Relaxed structures: WO3

In WO3, every O atom was replaced by S or Se. Each began in the structure of WO3, and the atoms and the lattice relaxed within its symmetry.

WSe3 (P6/mmm), unstable to distortion according to a learned potential, relaxed in LDA (SIESTA):
{"group": "P6/mmm", "cell": {"a": 9.493, "c": 4.884}, "sites": [["Se", "3g", 0, 0.5, 0.5], ["Se", "6l", 0.2107, 0.4214, 0], ["W", "3f", 0, 0.5, 0]]}
